Relaxed structures: Nb4CN2

Biaxial strain was applied to Nb4CN2 in the (001) plane. Positive strain is tensile. Indices refer to the conventional cell of the ordered crystal (I4/mmm). The atoms and the rest of the lattice relaxed, so that the only stress is the imposed one.

Nb4CN2 (I4/mmm), relaxed in r2SCAN (VASP):
{"group": "I4/mmm", "cell": {"a": 4.421, "c": 8.704}, "sites": [["C", "2a", 0, 0, 0], ["N", "4d", 0, 0.5, 0.25], ["Nb", "4c", 0, 0.5, 0], ["Nb", "4e", 0, 0, 0.243]]}

Nb4CN2 (I4/mmm), -1.5% biaxial strain in the (001) plane, relaxed in r2SCAN (VASP):
{"group": "I4/mmm", "cell": {"a": 4.355, "c": 8.775}, "sites": [["C", "2a", 0, 0, 0], ["N", "4d", 0, 0.5, 0.25], ["Nb", "4c", 0, 0.5, 0], ["Nb", "4e", 0, 0, 0.2417]]}

Nb4CN2 (I4/mmm), -1.5% biaxial strain in the (001) plane, relaxed in PBE (VASP):
{"group": "I4/mmm", "cell": {"a": 4.359, "c": 8.802}, "sites": [["C", "2a", 0, 0, 0], ["N", "4d", 0, 0.5, 0.25], ["Nb", "4c", 0, 0.5, 0], ["Nb", "4e", 0, 0, 0.2408]]}

Nb4CN2 (I4/mmm), -0.75% biaxial strain in the (001) plane, relaxed in r2SCAN (VASP):
{"group": "I4/mmm", "cell": {"a": 4.388, "c": 8.738}, "sites": [["C", "2a", 0, 0, 0], ["N", "4d", 0, 0.5, 0.25], ["Nb", "4c", 0, 0.5, 0], ["Nb", "4e", 0, 0, 0.2424]]}

Nb4CN2 (I4/mmm), -0.75% biaxial strain in the (001) plane, relaxed in PBE (VASP):
{"group": "I4/mmm", "cell": {"a": 4.393, "c": 8.766}, "sites": [["C", "2a", 0, 0, 0], ["N", "4d", 0, 0.5, 0.25], ["Nb", "4c", 0, 0.5, 0], ["Nb", "4e", 0, 0, 0.2415]]}

Nb4CN2 (I4/mmm), +0.75% biaxial strain in the (001) plane, relaxed in r2SCAN (VASP):
{"group": "I4/mmm", "cell": {"a": 4.454, "c": 8.671}, "sites": [["C", "2a", 0, 0, 0], ["N", "4d", 0, 0.5, 0.25], ["Nb", "4c", 0, 0.5, 0], ["Nb", "4e", 0, 0, 0.2435]]}

Nb4CN2 (I4/mmm), +0.75% biaxial strain in the (001) plane, relaxed in PBE (VASP):
{"group": "I4/mmm", "cell": {"a": 4.459, "c": 8.701}, "sites": [["C", "2a", 0, 0, 0], ["N", "4d", 0, 0.5, 0.25], ["Nb", "4c", 0, 0.5, 0], ["Nb", "4e", 0, 0, 0.2425]]}

Nb4CN2 (I4/mmm), +1.5% biaxial strain in the (001) plane, relaxed in r2SCAN (VASP):
{"group": "I4/mmm", "cell": {"a": 4.488, "c": 8.639}, "sites": [["C", "2a", 0, 0, 0], ["N", "4d", 0, 0.5, 0.25], ["Nb", "4c", 0, 0.5, 0], ["Nb", "4e", 0, 0, 0.244]]}

Nb4CN2 (I4/mmm), +1.5% biaxial strain in the (001) plane, relaxed in PBE (VASP):
{"group": "I4/mmm", "cell": {"a": 4.492, "c": 8.67}, "sites": [["C", "2a", 0, 0, 0], ["N", "4d", 0, 0.5, 0.25], ["Nb", "4c", 0, 0.5, 0], ["Nb", "4e", 0, 0, 0.2428]]}

Nb4CN2 (I4/mmm), +1.5% biaxial strain in the (001) plane, other dimensions held, relaxed in r2SCAN (VASP):
{"group": "I4/mmm", "cell": {"a": 4.488, "c": 8.704}, "sites": [["C", "2a", 0, 0, 0], ["N", "4d", 0, 0.5, 0.25], ["Nb", "4c", 0, 0.5, 0], ["Nb", "4e", 0, 0, 0.2426]]}

Nb4CN2 (I4/mmm), +1.5% biaxial strain in the (001) plane, other dimensions held, relaxed in PBE (VASP):
{"group": "I4/mmm", "cell": {"a": 4.492, "c": 8.732}, "sites": [["C", "2a", 0, 0, 0], ["N", "4d", 0, 0.5, 0.25], ["Nb", "4c", 0, 0.5, 0], ["Nb", "4e", 0, 0, 0.2417]]}
